Relaxed structures: Cd3Zn5S5Se3

One point defect at a time was put into Cd3Zn5S5Se3: Se vacancy (next to 4 Zn); S-on-Se antisite (next to 3 Cd and 1 Zn). The perfect cell has 32 atoms. Its lattice was held, and the atoms relaxed.

Cd3Zn5S5Se3 (P1), relaxed in HSE06:
32
Lattice="0 -7.9955 0 -1.8154 -3.9977 6.7648 -11.8731 1.9989 -6.7053" pbc="T T T"
Cd -11.991 -3.998 -5.564
Cd -11.991 -0.001 -5.564
S -9.537 -3.997 -4.924
S -9.537 0 -4.924
Zn -9.231 -5.996 -3.62
Zn -9.231 -1.999 -3.62
S -7.019 -5.997 -2.865
S -7.019 -1.999 -2.865
Se -10.687 -5.996 -1.594
Se -10.687 -1.999 -1.594
Zn -6.748 -5.997 -0.523
Zn -6.748 -1.999 -0.523
Zn -10.124 -7.995 -0.23
Zn -10.124 -3.998 -0.23
S -4.443 -5.997 0.143
S -4.443 -1.999 0.143
S -7.807 -7.996 0.264
S -7.807 -3.998 0.264
Zn -3.906 -7.995 1.328
Zn -3.906 -3.998 1.328
Se -1.529 -7.996 2.076
Se -1.529 -3.998 2.076
Cd -7.757 -7.996 2.807
Cd -7.757 -3.998 2.807
Se -5.21 -7.995 3.377
Se -5.21 -3.998 3.377
Zn -1.231 -7.995 4.52
Zn -1.231 -3.998 4.52
Cd -4.65 -9.994 4.938
Cd -4.65 -5.996 4.938
S -2.156 -9.994 5.386
S -2.156 -5.997 5.386

Cd3Zn5S5Se3 (started in P1), relaxed in PBEsol:
{"group": "Cm", "cell": {"a": 26.992, "b": 3.948, "c": 6.912, "beta": 104.4}, "sites": [["Cd", "2a", 0.1212, 0.5, 0.9726], ["Cd", "2a", 0.2562, 0, 0.9224], ["Cd", "2a", 0.4925, 0, 0.1546], ["S", "2a", 0.0257, 0.5, 0.8469], ["S", "2a", 0.1614, 0.5, 0.3422], ["S", "2a", 0.283, 0, 0.5987], ["S", "2a", 0.285, 0.5, 0.1426], ["S", "2a", 0.3966, 0, 0.0583], ["Se", "2a", 0.0359, 0, 0.3778], ["Se", "2a", 0.1574, 0, 0.8111], ["Se", "2a", 0.4067, 0.5, 0.57], ["Zn", "2a", 0.0008, 0, 0.6695], ["Zn", "2a", 0.1299, 0, 0.4528], ["Zn", "2a", 0.2518, 0.5, 0.4225], ["Zn", "2a", 0.3724, 0, 0.7038], ["Zn", "2a", 0.3732, 0.5, 0.2042]]}

Cd3Zn5S5Se3 (started in P1), relaxed in r2SCAN:
{"group": "Cm", "cell": {"a": 27.169, "b": 3.976, "c": 6.968, "beta": 104.34}, "sites": [["Cd", "2a", 0.0074, 0.5, 0.8454], ["Cd", "2a", 0.2437, 0.5, 0.0775], ["Cd", "2a", 0.3788, 0, 0.0268], ["S", "2a", 0.1036, 0.5, 0.9424], ["S", "2a", 0.215, 0, 0.8567], ["S", "2a", 0.2168, 0.5, 0.4014], ["S", "2a", 0.3385, 0, 0.6568], ["S", "2a", 0.4744, 0, 0.1544], ["Se", "2a", 0.0933, 0, 0.4308], ["Se", "2a", 0.3426, 0.5, 0.1883], ["Se", "2a", 0.4639, 0.5, 0.6224], ["Zn", "2a", 0.127, 0, 0.7959], ["Zn", "2a", 0.1275, 0.5, 0.297], ["Zn", "2a", 0.2481, 0, 0.5772], ["Zn", "2a", 0.3699, 0.5, 0.5452], ["Zn", "2a", 0.4993, 0.5, 0.3318]]}

A neutral Se vacancy (next to 4 Zn) in Cd3Zn5S5Se3 (P1), 32-atom cell, relaxed in HSE06:
31
Lattice="0 -7.9955 0 -1.8154 -3.9977 6.7648 -11.8731 1.9989 -6.7053" pbc="T T T"
Cd -12.09 -4.006 -5.572
Cd -12.104 -0.125 -5.491
S -9.602 0.077 -4.987
S -9.567 -3.976 -4.937
Zn -9.018 -1.914 -4.008
Zn -9.224 -6.023 -3.595
S -7.014 -5.973 -2.884
S -7.023 -1.93 -2.897
Zn -12.589 -2.299 -1.84
Se -10.729 -5.953 -1.636
Zn -10.575 -3.486 -0.645
Zn -6.754 -5.873 -0.535
Zn -6.756 -2.022 -0.505
Zn -10.048 -7.632 -0.058
S -4.425 -5.987 0.144
S -7.997 -3.91 0.132
S -4.452 -2.04 0.171
S -7.781 -7.937 0.267
Zn -3.93 -8.006 1.332
Zn -3.832 -4.035 1.412
Se -1.563 -8.051 2.099
Se -1.479 -4.099 2.347
Cd -7.778 -3.928 2.659
Cd -7.717 -7.964 2.839
Se -5.187 -8.076 3.42
Se -5.263 -4.055 3.374
Zn -1.297 -8.156 4.553
Cd -4.555 -10.107 4.956
Cd -4.653 -6.036 4.951
S -2.044 -10.218 5.406
S -2.188 -6.169 5.462

A neutral Se vacancy (next to 4 Zn) in Cd3Zn5S5Se3 (P1), 32-atom cell, relaxed in PBEsol:
31
Lattice="0 -7.8961 0 -1.7909 -3.9481 6.6764 -11.7557 1.974 -6.6291" pbc="T T T"
Cd -11.973 -3.943 -5.519
Cd -11.973 -0.134 -5.436
S -9.492 0.083 -4.95
S -9.482 -3.938 -4.883
Zn -8.938 -1.896 -3.963
Zn -9.14 -5.94 -3.565
S -6.965 -1.9 -2.852
S -6.958 -5.894 -2.847
Zn -12.406 -2.28 -1.8
Se -10.628 -5.866 -1.623
Zn -10.439 -3.458 -0.631
Zn -6.688 -5.795 -0.531
Zn -6.688 -1.987 -0.498
Zn -9.942 -7.548 -0.072
S -4.392 -5.907 0.142
S -7.941 -3.854 0.103
S -4.417 -2.013 0.173
S -7.7 -7.832 0.253
Zn -3.894 -7.902 1.307
Zn -3.784 -3.981 1.387
Se -1.555 -7.952 2.062
Se -1.473 -4.044 2.342
Cd -7.715 -3.878 2.607
Cd -7.634 -7.857 2.8
Se -5.22 -4.008 3.316
Se -5.124 -7.98 3.38
Zn -1.282 -8.063 4.488
Cd -4.489 -9.997 4.904
Cd -4.592 -5.955 4.898
S -1.993 -10.115 5.318
S -2.14 -6.086 5.373

A neutral Se vacancy (next to 4 Zn) in Cd3Zn5S5Se3 (P1), 32-atom cell, relaxed in r2SCAN:
31
Lattice="0 -7.9518 0 -1.8102 -3.9759 6.7287 -11.8351 1.9879 -6.6684" pbc="T T T"
Cd -12.047 -3.986 -5.543
Cd -12.056 -0.137 -5.459
S -9.555 0.084 -4.974
S -9.527 -3.954 -4.912
Zn -8.986 -1.899 -3.994
Zn -9.192 -5.986 -3.58
S -7.003 -5.935 -2.858
S -7.015 -1.907 -2.866
Zn -12.513 -2.307 -1.822
Se -10.699 -5.92 -1.637
Zn -10.538 -3.464 -0.657
Zn -6.735 -5.833 -0.528
Zn -6.74 -2.002 -0.497
Zn -10.006 -7.571 -0.054
S -7.989 -3.88 0.11
S -4.426 -5.952 0.152
S -4.455 -2.029 0.183
S -7.759 -7.884 0.262
Zn -3.929 -7.961 1.33
Zn -3.824 -4.014 1.41
Se -1.573 -8.015 2.082
Se -1.488 -4.084 2.345
Cd -7.766 -3.899 2.632
Cd -7.695 -7.91 2.831
Se -5.169 -8.037 3.41
Se -5.257 -4.036 3.354
Zn -1.293 -8.125 4.521
Cd -4.525 -10.063 4.949
Cd -4.634 -6.001 4.944
S -2.01 -10.185 5.366
S -2.166 -6.145 5.421

A neutral S-on-Se antisite (next to 3 Cd and 1 Zn) in Cd3Zn5S5Se3 (P1), 32-atom cell, relaxed in HSE06:
32
Lattice="0 -7.9955 0 -1.8154 -3.9977 6.7648 -11.8731 1.9989 -6.7053" pbc="T T T"
Cd -12.001 -3.994 -5.564
Cd -12.01 -0.004 -5.57
S -9.539 -3.996 -4.918
S -9.55 -0.001 -4.927
Zn -9.224 -6.005 -3.62
Zn -9.217 -1.99 -3.62
S -7.001 -6.015 -2.871
S -6.995 -1.981 -2.871
Se -10.69 -5.993 -1.592
Se -10.676 -2.002 -1.59
Zn -6.742 -5.998 -0.525
Zn -6.743 -1.997 -0.524
Zn -10.129 -7.993 -0.228
Zn -10.116 -4 -0.216
S -4.438 -5.993 0.142
S -4.439 -2.002 0.142
S -7.809 -7.995 0.261
S -7.791 -3.998 0.277
Zn -3.914 -7.995 1.325
Zn -3.947 -3.998 1.388
Se -1.535 -7.994 2.078
Se -1.548 -3.999 2.087
Cd -7.766 -7.997 2.804
Cd -7.657 -3.996 2.824
Se -5.215 -7.997 3.379
S -5.189 -3.996 3.375
Zn -1.245 -7.994 4.523
Zn -1.221 -3.999 4.526
Cd -4.671 -10.041 4.895
Cd -4.677 -5.95 4.891
S -2.175 -10.001 5.382
S -2.181 -5.99 5.378

A neutral S-on-Se antisite (next to 3 Cd and 1 Zn) in Cd3Zn5S5Se3 (P1), 32-atom cell, relaxed in PBEsol:
32
Lattice="0 -7.8961 0 -1.7909 -3.9481 6.6764 -11.7557 1.974 -6.6291" pbc="T T T"
Cd -11.866 -3.944 -5.498
Cd -11.876 -0.005 -5.504
S -9.432 -3.946 -4.862
S -9.443 -0.001 -4.871
Zn -9.133 -5.93 -3.583
Zn -9.124 -1.965 -3.584
S -6.939 -5.942 -2.833
S -6.932 -1.955 -2.833
Se -10.587 -5.918 -1.586
Se -10.571 -1.978 -1.583
Zn -6.673 -5.924 -0.519
Zn -6.673 -1.972 -0.519
Zn -10.022 -7.893 -0.237
Zn -10.008 -3.951 -0.225
S -4.403 -5.917 0.142
S -4.403 -1.979 0.143
S -7.73 -7.896 0.242
S -7.712 -3.949 0.259
Zn -3.873 -7.896 1.298
Zn -3.908 -3.948 1.361
Se -1.528 -7.895 2.047
Se -1.541 -3.95 2.056
Cd -7.686 -7.898 2.759
Cd -7.573 -3.946 2.779
Se -5.158 -7.898 3.331
S -5.131 -3.946 3.324
Zn -1.232 -7.895 4.463
Zn -1.206 -3.949 4.465
Cd -4.613 -9.919 4.841
Cd -4.62 -5.873 4.837
S -2.141 -9.877 5.309
S -2.148 -5.915 5.305

A neutral S-on-Se antisite (next to 3 Cd and 1 Zn) in Cd3Zn5S5Se3 (P1), 32-atom cell, relaxed in r2SCAN:
32
Lattice="0 -7.9518 0 -1.8102 -3.9759 6.7287 -11.8351 1.9879 -6.6684" pbc="T T T"
Cd -11.948 -3.971 -5.529
Cd -11.958 -0.005 -5.535
S -9.49 -3.975 -4.892
S -9.501 -0.001 -4.901
Zn -9.19 -5.973 -3.6
Zn -9.183 -1.979 -3.6
S -6.987 -5.983 -2.842
S -6.981 -1.969 -2.842
Se -10.66 -5.96 -1.591
Se -10.646 -1.991 -1.59
Zn -6.723 -5.966 -0.516
Zn -6.724 -1.986 -0.516
Zn -10.095 -7.949 -0.234
Zn -10.082 -3.978 -0.223
S -7.789 -7.951 0.249
S -4.439 -5.96 0.152
S -4.439 -1.992 0.153
S -7.772 -3.976 0.265
Zn -3.909 -7.951 1.322
Zn -3.942 -3.976 1.382
Se -1.543 -7.951 2.062
Se -1.557 -3.977 2.071
Cd -7.747 -7.953 2.786
Cd -7.634 -3.974 2.807
Se -5.201 -7.954 3.363
S -5.172 -3.974 3.355
Zn -1.241 -7.951 4.491
Zn -1.217 -3.977 4.494
Cd -4.652 -9.988 4.887
Cd -4.658 -5.916 4.883
S -2.155 -9.946 5.346
S -2.161 -5.957 5.342
